Relaxed structures: SrTiPt2Ga2

In SrTiPt2Ga2 at 0.5 GPa, every Ti atom was replaced by Zr or Hf. Each began in the structure of SrTiPt2Ga2, and the atoms and the lattice relaxed at 0.5 GPa within its symmetry.

SrTiPt2Ga2 (Imm2), at 0.5 GPa, relaxed in r2SCAN (VASP):
{"group": "Imm2", "cell": {"a": 3.773, "b": 8.466, "c": 7.316}, "sites": [["Ga", "4d", 0, 0.166, 0.4331], ["Pt", "4d", 0, 0.1701, 0.0675], ["Sr", "2b", 0, 0.5, 0.2601], ["Ti", "2b", 0, 0.5, 0.7385]]}

SrTiPt2Ga2 (Imm2), at 0.5 GPa, relaxed in rev-vdW-DF2 (CP2K):
{"group": "Imm2", "cell": {"a": 3.803, "b": 8.509, "c": 7.294}, "sites": [["Ga", "4d", 0, 0.1654, 0.5653], ["Pt", "4d", 0, 0.1673, 0.9334], ["Sr", "2b", 0, 0.5, 0.7405], ["Ti", "2b", 0, 0.5, 0.262]]}

SrZrPt2Ga2 (Imm2), at 0.5 GPa, relaxed in PBE (VASP):
{"group": "Imm2", "cell": {"a": 4.121, "b": 8.286, "c": 7.251}, "sites": [["Ga", "4d", 0, 0.1685, 0.4473], ["Pt", "4d", 0, 0.1704, 0.0538], ["Sr", "2b", 0, 0.5, 0.2555], ["Zr", "2b", 0, 0.5, 0.7424]]}

SrZrPt2Ga2 (Imm2), at 0.5 GPa, relaxed in r2SCAN (VASP):
{"group": "Imm2", "cell": {"a": 4.095, "b": 8.185, "c": 7.235}, "sites": [["Ga", "4d", 0, 0.1683, 0.4471], ["Pt", "4d", 0, 0.1721, 0.0527], ["Sr", "2b", 0, 0.5, 0.2567], ["Zr", "2b", 0, 0.5, 0.7436]]}

SrZrPt2Ga2 (Imm2), at 0.5 GPa, relaxed in rev-vdW-DF2 (CP2K):
{"group": "Imm2", "cell": {"a": 4.135, "b": 8.231, "c": 7.176}, "sites": [["Ga", "4d", 0, 0.1685, 0.4487], ["Pt", "4d", 0, 0.1704, 0.0517], ["Sr", "2b", 0, 0.5, 0.2558], ["Zr", "2b", 0, 0.5, 0.7435]]}

SrHfPt2Ga2 (Imm2), at 0.5 GPa, relaxed in PBE (VASP):
{"group": "Imm2", "cell": {"a": 4.023, "b": 8.411, "c": 7.321}, "sites": [["Ga", "4d", 0, 0.1687, 0.556], ["Hf", "2b", 0, 0.5, 0.2615], ["Pt", "4d", 0, 0.169, 0.941], ["Sr", "2b", 0, 0.5, 0.7445]]}

SrHfPt2Ga2 (Imm2), at 0.5 GPa, relaxed in r2SCAN (VASP):
{"group": "Imm2", "cell": {"a": 3.994, "b": 8.298, "c": 7.291}, "sites": [["Ga", "4d", 0, 0.1682, 0.4435], ["Hf", "2b", 0, 0.5, 0.74], ["Pt", "4d", 0, 0.1707, 0.0581], ["Sr", "2b", 0, 0.5, 0.2567]]}

SrHfPt2Ga2 (Imm2), at 0.5 GPa, relaxed in rev-vdW-DF2 (CP2K):
{"group": "Imm2", "cell": {"a": 4.038, "b": 8.334, "c": 7.248}, "sites": [["Ga", "4d", 0, 0.1676, 0.4452], ["Hf", "2b", 0, 0.5, 0.7395], ["Pt", "4d", 0, 0.1689, 0.057], ["Sr", "2b", 0, 0.5, 0.2562]]}
